Relaxed structures: MnAl6

In MnAl6, one Al atom in 24 (site 1 of 3) was replaced by Li, Sb or Au. All runs used one cell of 28 atoms, in which the atoms and the lattice relaxed.

Li substituting for Al (site 1 of 3) in MnAl6 (Cmcm), 1 in 24, relaxed in r2SCAN:
28
Lattice="0 6.3719 0.0067 -7.4851 0 0 3.7425 -3.1768 8.7917" pbc="T T T"
Li -6.129 0 0
Al -1.186 0 0
Al -5.025 3.186 0.003
Al -2.44 3.186 0.003
Al 0.03 2.246 0.857
Al -3.72 5.492 0.903
Al -5.137 1.324 2.158
Al -2.375 1.363 2.19
Mn -3.753 3.459 2.192
Al -1.378 4.549 2.208
Al -6.118 4.59 2.197
Mn -0.05 0.279 2.279
Al -3.747 -0.89 3.51
Al -0.011 2.335 3.476
Al -1.304 0.028 4.426
Al 1.27 0.023 4.411
Al -5.046 3.168 4.373
Al -2.472 3.172 4.388
Al -3.754 0.86 5.323
Al -0.004 4.085 5.289
Mn -3.792 2.916 6.52
Al -2.376 -1.395 6.601
Al 2.365 -1.354 6.59
Mn -0.01 -0.263 6.606
Al 1.367 1.832 6.608
Al -1.395 1.871 6.64
Al 0.022 -2.297 7.896
Al -3.713 0.949 7.941

Li substituting for Al (site 1 of 3) in MnAl6 (Cmcm), 1 in 24, relaxed in PBEsol:
28
Lattice="0 6.3855 0.0059 -7.4899 0 0 3.745 -3.1847 8.7943" pbc="T T T"
Li -6.129 0 0
Al -1.179 0 0
Al -5.025 3.193 0.003
Al -2.439 3.193 0.003
Al 0.035 2.246 0.85
Al -3.723 5.504 0.899
Al -5.135 1.329 2.152
Al -2.38 1.371 2.19
Mn -3.754 3.474 2.193
Al -6.127 4.608 2.185
Al -1.377 4.564 2.212
Mn -0.053 0.288 2.281
Al -3.752 -0.89 3.51
Al -0.011 2.344 3.475
Al -1.306 0.028 4.432
Al 1.267 0.022 4.41
Al -5.051 3.173 4.369
Al -2.478 3.179 4.39
Al -3.756 0.857 5.325
Al -0.007 4.09 5.29
Mn -3.798 2.913 6.52
Al -2.382 -1.407 6.615
Al 2.368 -1.363 6.588
Mn -0.009 -0.273 6.608
Al 1.365 1.83 6.61
Al -1.39 1.871 6.648
Al 0.022 -2.303 7.901
Al -3.71 0.955 7.951

Li substituting for Al (site 1 of 3) in MnAl6 (Cmcm), 1 in 24, relaxed in r2SCAN+rVV10:
28
Lattice="0 6.3665 0.0062 -7.4761 0 0 3.7381 -3.1748 8.7742" pbc="T T T"
Li -6.121 0 0
Al -1.186 0 0
Al -5.019 3.183 0.003
Al -2.436 3.183 0.003
Al 0.031 2.241 0.852
Al -3.717 5.485 0.899
Al -5.13 1.32 2.153
Al -2.373 1.359 2.185
Mn -3.748 3.453 2.188
Al -1.376 4.542 2.204
Al -6.112 4.583 2.19
Mn -0.05 0.276 2.272
Al -3.742 -0.892 3.505
Al -0.011 2.33 3.469
Al -1.303 0.028 4.417
Al 1.27 0.023 4.401
Al -5.041 3.164 4.364
Al -2.468 3.169 4.379
Al -3.749 0.861 5.311
Al -0.004 4.083 5.275
Mn -3.788 2.915 6.508
Al -2.374 -1.391 6.59
Al 2.362 -1.35 6.577
Mn -0.01 -0.262 6.593
Al 1.365 1.833 6.595
Al -1.392 1.872 6.627
Al 0.021 -2.293 7.882
Al -3.707 0.951 7.928

Li substituting for Al (site 1 of 3) in MnAl6 (Cmcm), 1 in 24, relaxed in HSEsol:
28
Lattice="0 6.3331 0.0057 -7.4554 0 0 3.7277 -3.1589 8.7493" pbc="T T T"
Li -6.11 0 0
Al -1.153 0 0
Al -4.994 3.167 0.003
Al -2.435 3.167 0.003
Al 0.035 2.243 0.862
Al -3.709 5.465 0.897
Al -5.116 1.328 2.137
Al -2.364 1.371 2.177
Mn -3.737 3.452 2.179
Al -1.375 4.545 2.203
Al -6.098 4.586 2.173
Mn -0.053 0.294 2.278
Al -3.736 -0.876 3.483
Al -0.011 2.336 3.454
Al -5.017 3.146 4.347
Al -1.29 0.028 4.408
Al 1.252 0.023 4.388
Al -2.476 3.151 4.367
Al -3.739 0.839 5.301
Al -0.009 4.05 5.272
Mn -3.781 2.88 6.477
Al -2.37 -1.412 6.582
Al 2.353 -1.371 6.552
Mn -0.009 -0.277 6.576
Al -1.389 1.846 6.618
Al 1.363 1.803 6.578
Al 0.019 -2.291 7.858
Al -3.693 0.931 7.893

Li substituting for Al (site 1 of 3) in MnAl6 (Cmcm), 1 in 24, relaxed in HSE06:
28
Lattice="0 6.3649 0.0058 -7.4917 0 0 3.7458 -3.1746 8.799" pbc="T T T"
Li -6.141 0 0
Al -1.161 0 0
Al -5.02 3.182 0.003
Al -2.447 3.182 0.003
Al 0.033 2.258 0.868
Al -3.728 5.497 0.901
Al -5.142 1.338 2.148
Al -2.375 1.38 2.189
Mn -3.755 3.471 2.191
Al -6.126 4.611 2.188
Al -1.382 4.572 2.214
Mn -0.052 0.298 2.293
Al -3.753 -0.874 3.499
Al -0.011 2.353 3.473
Al -1.295 0.028 4.432
Al 1.259 0.024 4.414
Al -5.041 3.162 4.373
Al -2.486 3.166 4.39
Al -3.756 0.837 5.331
Al -0.008 4.065 5.305
Mn -3.798 2.893 6.512
Al -2.38 -1.421 6.616
Al 2.364 -1.381 6.591
Mn -0.01 -0.28 6.613
Al 1.37 1.81 6.615
Al -1.396 1.853 6.657
Al 0.018 -2.306 7.904
Al -3.713 0.932 7.937

Sb substituting for Al (site 1 of 3) in MnAl6 (Cmcm), 1 in 24, relaxed in r2SCAN:
28
Lattice="0 6.4677 0.0144 -7.4749 0 0 3.7374 -3.2143 8.8167" pbc="T T T"
Sb -6.072 0 0
Al -1.321 0 0
Al -5.041 3.234 0.007
Al -2.44 3.234 0.007
Al -3.639 5.509 0.927
Al -0.029 2.411 0.989
Mn -0.001 0.286 2.203
Al -2.383 1.384 2.207
Mn -3.75 3.501 2.225
Al -1.355 4.604 2.223
Al -6.108 4.565 2.307
Al -5.112 1.447 2.4
Al -3.759 -0.923 3.525
Al -0.034 2.258 3.626
Al -1.316 -0.037 4.363
Al 1.287 -0.027 4.427
Al -2.45 3.281 4.405
Al -5.054 3.29 4.468
Al -3.772 0.996 5.206
Al -0.022 4.177 5.306
Al -1.374 1.807 6.431
Al -2.37 -1.311 6.524
Al 2.383 -1.35 6.608
Mn -0.013 -0.247 6.606
Al 1.354 1.869 6.624
Mn -3.738 2.967 6.628
Al -3.766 0.843 7.842
Al 0.099 -2.256 7.904

Sb substituting for Al (site 1 of 3) in MnAl6 (Cmcm), 1 in 24, relaxed in PBEsol:
28
Lattice="0 6.4784 0.0075 -7.4811 0 0 3.7406 -3.229 8.8263" pbc="T T T"
Sb -6.084 0 0
Al -1.324 0 0
Al -5.045 3.239 0.004
Al -2.446 3.239 0.004
Al -3.647 5.518 0.92
Al -0.031 2.406 0.974
Mn -0.002 0.289 2.203
Al -2.388 1.39 2.204
Mn -3.753 3.508 2.222
Al -1.352 4.614 2.214
Al -6.114 4.578 2.298
Al -5.109 1.444 2.385
Al -3.76 -0.927 3.53
Al -0.031 2.267 3.614
Al -1.315 -0.037 4.368
Al 1.288 -0.027 4.43
Al -2.452 3.277 4.403
Al -5.056 3.286 4.465
Al -3.771 0.982 5.22
Al -0.02 4.177 5.304
Al -1.368 1.806 6.448
Al -2.374 -1.329 6.535
Al 2.389 -1.365 6.62
Mn -0.013 -0.259 6.612
Al 1.352 1.859 6.63
Mn -3.743 2.96 6.63
Al 0.093 -2.269 7.914
Al -3.771 0.843 7.86

Sb substituting for Al (site 1 of 3) in MnAl6 (Cmcm), 1 in 24, relaxed in r2SCAN+rVV10:
28
Lattice="0 6.4587 0.0136 -7.4663 0 0 3.7331 -3.2107 8.8019" pbc="T T T"
Sb -6.066 0 0
Al -1.32 0 0
Al -5.036 3.229 0.007
Al -2.437 3.229 0.007
Al -3.635 5.501 0.923
Al -0.029 2.405 0.985
Mn 0 0.283 2.198
Al -2.381 1.38 2.202
Mn -3.746 3.493 2.22
Al -1.353 4.595 2.218
Al -6.102 4.556 2.301
Al -5.105 1.441 2.393
Al -3.755 -0.923 3.52
Al -0.033 2.254 3.619
Al -1.315 -0.037 4.356
Al 1.286 -0.028 4.419
Al -2.447 3.276 4.396
Al -5.048 3.285 4.459
Al -3.767 0.994 5.196
Al -0.022 4.171 5.295
Al -1.372 1.807 6.422
Al -2.368 -1.308 6.514
Al 2.38 -1.347 6.598
Mn -0.013 -0.246 6.595
Al 1.352 1.868 6.613
Mn -3.733 2.965 6.617
Al -3.762 0.843 7.831
Al 0.098 -2.253 7.892

Sb substituting for Al (site 1 of 3) in MnAl6 (Cmcm), 1 in 24, relaxed in HSEsol:
28
Lattice="0 6.4354 0.0077 -7.4423 0 0 3.7211 -3.2072 8.7573" pbc="T T T"
Sb -6.046 0 0
Al -1.314 0 0
Al -5.012 3.218 0.004
Al -2.44 3.218 0.004
Al -3.633 5.476 0.919
Al -0.031 2.382 0.958
Mn -0.001 0.298 2.18
Al -2.374 1.391 2.186
Mn -3.738 3.491 2.204
Al -1.346 4.593 2.197
Al -6.074 4.563 2.274
Al -5.087 1.447 2.362
Al -3.738 -0.922 3.504
Al -0.035 2.251 3.571
Al -1.305 -0.03 4.336
Al 1.278 -0.019 4.395
Al -2.444 3.247 4.37
Al -5.026 3.259 4.429
Al -3.756 0.977 5.194
Al -0.017 4.151 5.261
Al -1.366 1.781 6.403
Al -2.352 -1.335 6.491
Al 2.375 -1.365 6.568
Mn -0.017 -0.263 6.561
Al 1.347 1.837 6.579
Mn -3.722 2.93 6.585
Al 0.088 -2.248 7.846
Al -3.752 0.846 7.807

Sb substituting for Al (site 1 of 3) in MnAl6 (Cmcm), 1 in 24, relaxed in HSE06:
28
Lattice="0 6.4704 0.0087 -7.4794 0 0 3.7397 -3.2234 8.8072" pbc="T T T"
Sb -6.071 0 0
Al -1.322 0 0
Al -5.039 3.235 0.004
Al -2.452 3.235 0.004
Al -3.648 5.508 0.927
Al -0.032 2.402 0.968
Mn -0.002 0.304 2.193
Al -2.387 1.401 2.199
Mn -3.757 3.513 2.219
Al -1.352 4.621 2.212
Al -6.103 4.591 2.289
Al -5.114 1.459 2.379
Al -3.756 -0.923 3.522
Al -0.036 2.266 3.592
Al -1.314 -0.03 4.361
Al 1.285 -0.018 4.42
Al -2.455 3.265 4.395
Al -5.053 3.277 4.455
Al -3.776 0.981 5.224
Al -0.016 4.17 5.293
Al -1.374 1.788 6.437
Al -2.363 -1.344 6.526
Al 2.388 -1.374 6.604
Mn -0.017 -0.266 6.597
Al 1.353 1.846 6.617
Mn -3.742 2.943 6.623
Al -3.771 0.846 7.848
Al 0.092 -2.261 7.889

Au substituting for Al (site 1 of 3) in MnAl6 (Cmcm), 1 in 24, relaxed in r2SCAN:
28
Lattice="0 6.3909 -0.0073 -7.4924 0 0 3.7462 -3.2055 8.7995" pbc="T T T"
Au -5.983 0 0
Al -1.207 0 0
Al -5.012 3.195 -0.004
Al -2.446 3.195 -0.004
Al 0.029 2.253 0.844
Al -3.704 5.509 0.927
Al -5.13 1.328 2.191
Al -2.382 1.359 2.19
Mn -3.765 3.457 2.188
Al -1.385 4.542 2.225
Al -6.125 4.585 2.16
Mn -0.077 0.276 2.272
Al -3.771 -0.903 3.53
Al -0.018 2.322 3.465
Al -1.32 0.015 4.418
Al 1.256 0.01 4.397
Al -5.066 3.171 4.374
Al -2.49 3.176 4.395
Al -3.764 0.863 5.327
Al -0.025 4.089 5.262
Mn -3.823 2.909 6.52
Al -2.379 -1.4 6.632
Al 2.362 -1.357 6.567
Mn -0.019 -0.272 6.604
Al 1.364 1.827 6.603
Al -1.383 1.857 6.602
Al 0.042 -2.324 7.865
Al -3.718 0.933 7.948

Au substituting for Al (site 1 of 3) in MnAl6 (Cmcm), 1 in 24, relaxed in PBEsol:
28
Lattice="0 6.405 -0.0086 -7.4987 0 0 3.7494 -3.2144 8.7975" pbc="T T T"
Au -5.994 0 0
Al -1.204 0 0
Al -5.013 3.203 -0.004
Al -2.445 3.203 -0.004
Al 0.032 2.254 0.837
Al -3.709 5.519 0.918
Al -6.136 4.603 2.15
Al -5.128 1.334 2.182
Al -2.389 1.366 2.188
Mn -3.766 3.473 2.187
Al -1.382 4.559 2.226
Mn -0.078 0.284 2.27
Al -3.778 -0.903 3.526
Al -0.017 2.331 3.463
Al -1.32 0.014 4.418
Al 1.254 0.008 4.394
Al -5.069 3.177 4.371
Al -2.495 3.183 4.394
Al -3.766 0.859 5.326
Al -0.029 4.094 5.263
Mn -3.827 2.906 6.519
Al -2.386 -1.412 6.639
Al 2.367 -1.368 6.563
Mn -0.017 -0.282 6.602
Al 1.361 1.825 6.601
Al -1.379 1.856 6.607
Al 0.041 -2.328 7.871
Al -3.718 0.937 7.952

Au substituting for Al (site 1 of 3) in MnAl6 (Cmcm), 1 in 24, relaxed in r2SCAN+rVV10:
28
Lattice="0 6.3841 -0.0078 -7.4824 0 0 3.7412 -3.2027 8.7814" pbc="T T T"
Au -5.977 0 0
Al -1.209 0 0
Al -5.005 3.192 -0.004
Al -2.441 3.192 -0.004
Al 0.029 2.247 0.839
Al -3.7 5.501 0.922
Al -5.121 1.325 2.186
Al -2.38 1.355 2.185
Mn -3.76 3.451 2.184
Al -1.382 4.534 2.22
Al -6.118 4.577 2.155
Mn -0.076 0.273 2.265
Al -3.766 -0.904 3.525
Al -0.018 2.317 3.458
Al -1.319 0.014 4.409
Al 1.255 0.009 4.388
Al -5.06 3.167 4.365
Al -2.486 3.172 4.386
Al -0.025 4.086 5.249
Al -3.759 0.865 5.315
Mn -3.817 2.909 6.508
Al -2.376 -1.395 6.619
Al 2.359 -1.353 6.554
Mn -0.018 -0.27 6.59
Al 1.361 1.827 6.589
Al -1.38 1.857 6.587
Al 0.042 -2.319 7.851
Al -3.712 0.934 7.935

Au substituting for Al (site 1 of 3) in MnAl6 (Cmcm), 1 in 24, relaxed in HSEsol:
28
Lattice="0 6.3499 -0.0095 -7.4738 0 0 3.7369 -3.188 8.7508" pbc="T T T"
Au -5.972 0 0
Al -1.176 0 0
Al -4.99 3.175 -0.005
Al -2.45 3.175 -0.005
Al 0.037 2.239 0.839
Al -3.702 5.477 0.916
Al -6.115 4.584 2.127
Al -5.116 1.332 2.157
Al -2.372 1.364 2.174
Mn -3.75 3.447 2.177
Al -1.384 4.536 2.215
Mn -0.089 0.296 2.274
Al -0.015 2.327 3.429
Al -3.763 -0.886 3.499
Al -5.043 3.146 4.337
Al -1.306 0.016 4.404
Al 1.238 0.005 4.369
Al -2.499 3.157 4.373
Al -0.026 4.048 5.242
Al -3.752 0.835 5.312
Al 2.353 -1.374 6.526
Mn -3.826 2.866 6.467
Al -2.378 -1.422 6.615
Mn -0.013 -0.285 6.565
Al -1.379 1.83 6.584
Al 1.365 1.798 6.567
Al 0.035 -2.315 7.825
Al -3.7 0.923 7.902

Au substituting for Al (site 1 of 3) in MnAl6 (Cmcm), 1 in 24, relaxed in HSE06:
28
Lattice="0 6.3828 -0.009 -7.5122 0 0 3.7561 -3.2037 8.8031" pbc="T T T"
Au -6 0 0
Al -1.181 0 0
Al -5.018 3.191 -0.005
Al -2.464 3.191 -0.005
Al 0.034 2.256 0.847
Al -3.719 5.51 0.923
Al -6.145 4.611 2.143
Al -5.144 1.342 2.17
Al -2.384 1.373 2.188
Mn -3.769 3.467 2.19
Al -1.391 4.561 2.226
Mn -0.091 0.301 2.291
Al -3.781 -0.885 3.518
Al -0.015 2.344 3.451
Al -1.313 0.015 4.431
Al 1.246 0.003 4.396
Al -5.069 3.164 4.363
Al -2.51 3.176 4.398
Al -3.771 0.835 5.343
Al -0.025 4.064 5.277
Mn -3.847 2.878 6.503
Al 2.365 -1.382 6.568
Mn -0.013 -0.288 6.604
Al -1.388 1.837 6.624
Al 1.372 1.806 6.606
Al -2.389 -1.432 6.651
Al 0.037 -2.331 7.871
Al -3.722 0.923 7.947
